Relaxed structures: W2Si

In W2Si, one Si atom in 12 was replaced by Al or Ga. All runs used one cell of 36 atoms, in which the atoms and the lattice relaxed.

W2Si (Fddd), relaxed in HSE06:
{"group": "Fddd", "origin": 2, "cell": {"a": 4.849, "b": 8.447, "c": 16.775}, "sites": [["Si", "16g", 0.125, 0.125, 0.5009], ["W", "16f", 0.125, 0.296, 0.625], ["W", "16g", 0.125, 0.125, 0.0453]]}

Al substituting for Si in W2Si (Fddd), 1 in 12, relaxed in r2SCAN:
36
Lattice="7.2985 -4.2345 0 -7.2976 -4.2328 0 0.0005 -4.2337 -8.4295" pbc="T T T"
W 2.434 -8.468 -7.09
W -2.443 -8.448 -7.1
W 0.011 -4.253 -7.1
Al -1.215 -10.584 -6.302
Si -4.864 -8.467 -6.34
Si -0.005 -8.476 -6.338
Si 4.872 -8.459 -6.338
Si 1.213 -6.355 -6.307
Si -3.644 -6.345 -6.307
W -1.216 -6.35 -5.555
W 3.623 -6.352 -5.545
W -6.054 -6.348 -5.545
W -1.208 -9.119 -4.189
W -3.649 -7.801 -4.216
W 1.218 -7.797 -4.214
W -3.649 -4.904 -4.214
W 1.218 -4.899 -4.216
W -1.223 -3.582 -4.189
W -6.08 -6.351 -2.866
W -1.216 -6.35 -2.87
W 3.648 -6.349 -2.866
Si 1.218 -6.351 -2.128
Si -3.649 -6.35 -2.128
Si -4.865 -4.233 -2.093
Si 0.002 -4.233 -2.09
Si 4.864 -4.235 -2.09
Si -1.216 -2.117 -2.12
W 0.004 -8.469 -1.345
W -2.436 -4.232 -1.345
W 2.433 -4.234 -1.346
W -2.441 -7.025 -0.021
W 2.434 -7.021 -0.003
W 0.009 -5.676 -0.021
W 0.001 -2.786 -0.001
W -2.434 -1.448 -0.001
W 2.433 -1.447 -0.003

Al substituting for Si in W2Si (Fddd), 1 in 12, relaxed in PBEsol:
36
Lattice="7.2798 -4.2226 0 -7.2787 -4.2206 0 0.0006 -4.2216 -8.4129" pbc="T T T"
W -2.436 -8.424 -7.088
W 2.428 -8.444 -7.078
W 0.011 -4.24 -7.088
Al -1.212 -10.554 -6.287
Si -0.005 -8.453 -6.327
Si -4.852 -8.443 -6.329
Si 4.86 -8.434 -6.327
Si -3.634 -6.327 -6.293
Si 1.21 -6.337 -6.293
W -6.039 -6.33 -5.532
W -1.212 -6.332 -5.542
W 3.614 -6.334 -5.532
W -1.204 -9.091 -4.181
W -3.639 -7.781 -4.208
W 1.215 -7.777 -4.206
W -3.639 -4.887 -4.206
W 1.214 -4.883 -4.208
W -1.221 -3.573 -4.181
W -6.064 -6.333 -2.863
W -1.212 -6.332 -2.867
W 3.639 -6.331 -2.863
Si -3.64 -6.332 -2.126
Si 1.215 -6.333 -2.126
Si -4.852 -4.221 -2.087
Si 0.002 -4.221 -2.084
Si 4.852 -4.223 -2.084
Si -1.213 -2.111 -2.117
W 0.004 -8.444 -1.341
W -2.429 -4.22 -1.341
W 2.427 -4.222 -1.341
W -2.433 -7.002 -0.021
W 2.428 -6.999 -0.003
W 0.009 -5.662 -0.021
W 0.001 -2.776 0
W -2.427 -1.445 0
W 2.426 -1.445 -0.003

Al substituting for Si in W2Si (Fddd), 1 in 12, relaxed in HSE06:
36
Lattice="7.2805 -4.2287 0 -7.2799 -4.2275 0 0.0003 -4.2281 -8.4063" pbc="T T T"
W 2.427 -8.456 -7.071
W -2.437 -8.437 -7.08
W 0.011 -4.247 -7.08
Al -1.213 -10.57 -6.286
Si -4.853 -8.456 -6.321
Si -0.006 -8.466 -6.319
Si 4.861 -8.446 -6.319
Si -3.635 -6.337 -6.291
Si 1.21 -6.347 -6.291
W -6.04 -6.34 -5.53
W -1.213 -6.342 -5.539
W 3.614 -6.344 -5.53
W -1.206 -9.108 -4.178
W -3.641 -7.791 -4.204
W 1.214 -7.786 -4.203
W -3.64 -4.898 -4.203
W 1.216 -4.893 -4.204
W -1.22 -3.576 -4.178
W -6.064 -6.344 -2.859
W -1.213 -6.342 -2.864
W 3.639 -6.341 -2.859
Si -3.64 -6.341 -2.121
Si 1.214 -6.343 -2.121
Si -4.853 -4.228 -2.089
Si 0.001 -4.228 -2.086
Si 4.853 -4.229 -2.086
Si -1.213 -2.114 -2.113
W 0.005 -8.458 -1.341
W -2.43 -4.226 -1.341
W 2.427 -4.228 -1.341
W -2.435 -7.017 -0.02
W 2.428 -7.013 -0.003
W 0.009 -5.667 -0.02
W 0.002 -2.783 0
W -2.428 -1.445 0
W 2.426 -1.444 -0.003

Ga substituting for Si in W2Si (Fddd), 1 in 12, relaxed in r2SCAN:
36
Lattice="7.2968 -4.2336 0 -7.2972 -4.2343 0 -0.0002 -4.234 -8.4324" pbc="T T T"
W 2.432 -8.468 -7.091
W -2.449 -8.446 -7.108
W 0.016 -4.256 -7.108
Ga -1.217 -10.585 -6.296
Si -4.865 -8.468 -6.342
Si -0.001 -8.464 -6.341
Si 4.864 -8.471 -6.341
Si -3.645 -6.35 -6.311
Si 1.212 -6.352 -6.311
W -1.216 -6.351 -5.555
W -6.046 -6.353 -5.544
W 3.613 -6.349 -5.544
W -1.204 -9.115 -4.181
W -3.648 -7.803 -4.217
W 1.216 -7.794 -4.217
W -3.649 -4.908 -4.217
W 1.215 -4.899 -4.217
W -1.229 -3.587 -4.181
W -6.075 -6.354 -2.869
W -1.216 -6.351 -2.87
W 3.642 -6.348 -2.869
Si -3.649 -6.351 -2.129
Si 1.216 -6.351 -2.129
Si -4.865 -4.234 -2.096
Si 0.001 -4.232 -2.09
Si 4.863 -4.236 -2.09
Si -1.216 -2.117 -2.12
W 0.007 -8.473 -1.346
W -2.44 -4.229 -1.346
W 2.432 -4.234 -1.347
W -2.443 -7.028 -0.028
W 2.431 -7.022 -0.004
W 0.01 -5.674 -0.028
W 0.003 -2.782 -0.002
W -2.436 -1.452 -0.002
W 2.433 -1.446 -0.004

Ga substituting for Si in W2Si (Fddd), 1 in 12, relaxed in PBEsol:
36
Lattice="7.2778 -4.2213 0 -7.2782 -4.222 0 -0.0002 -4.2217 -8.4157" pbc="T T T"
W -2.442 -8.423 -7.095
W 2.426 -8.443 -7.079
W 0.016 -4.242 -7.095
Ga -1.213 -10.554 -6.281
Si -4.852 -8.444 -6.332
Si -0.001 -8.441 -6.33
Si 4.852 -8.446 -6.33
Si -3.635 -6.332 -6.296
Si 1.208 -6.333 -6.296
W -6.031 -6.334 -5.531
W -1.213 -6.333 -5.542
W 3.604 -6.331 -5.531
W -1.201 -9.086 -4.173
W -3.639 -7.782 -4.209
W 1.213 -7.773 -4.209
W -3.64 -4.892 -4.209
W 1.212 -4.883 -4.209
W -1.226 -3.579 -4.173
W -6.06 -6.336 -2.866
W -1.213 -6.333 -2.866
W 3.633 -6.329 -2.866
Si -3.639 -6.333 -2.127
Si 1.213 -6.332 -2.127
Si -4.852 -4.222 -2.09
Si 0.001 -4.219 -2.084
Si 4.85 -4.224 -2.084
Si -1.213 -2.111 -2.118
W 0.007 -8.448 -1.342
W -2.433 -4.217 -1.342
W 2.426 -4.222 -1.341
W -2.436 -7.005 -0.027
W 2.425 -6.999 -0.004
W 0.009 -5.66 -0.027
W 0.003 -2.773 -0.002
W -2.429 -1.449 -0.002
W 2.427 -1.444 -0.004

Ga substituting for Si in W2Si (Fddd), 1 in 12, relaxed in HSE06:
36
Lattice="7.2797 -4.2282 0 -7.2804 -4.2294 0 -0.0004 -4.2288 -8.41" pbc="T T T"
W 2.426 -8.457 -7.071
W -2.445 -8.435 -7.09
W 0.017 -4.251 -7.09
Ga -1.214 -10.572 -6.28
Si -4.854 -8.458 -6.324
Si -0.002 -8.454 -6.323
Si 4.854 -8.461 -6.323
Si -3.636 -6.342 -6.295
Si 1.208 -6.344 -6.295
W -6.031 -6.345 -5.528
W -1.214 -6.343 -5.539
W 3.603 -6.341 -5.528
W -1.202 -9.103 -4.169
W -3.641 -7.793 -4.205
W 1.213 -7.783 -4.206
W -3.641 -4.904 -4.206
W 1.213 -4.894 -4.205
W -1.225 -3.584 -4.169
W -6.06 -6.347 -2.862
W -1.214 -6.343 -2.864
W 3.632 -6.339 -2.862
Si -3.64 -6.343 -2.123
Si 1.212 -6.344 -2.123
Si -4.854 -4.229 -2.093
Si 0 -4.227 -2.085
Si 4.852 -4.231 -2.085
Si -1.214 -2.115 -2.114
W 0.008 -8.464 -1.341
W -2.436 -4.223 -1.341
W 2.426 -4.229 -1.342
W -2.438 -7.021 -0.028
W 2.425 -7.015 -0.005
W 0.01 -5.665 -0.028
W 0.004 -2.78 -0.002
W -2.431 -1.449 -0.002
W 2.428 -1.443 -0.005
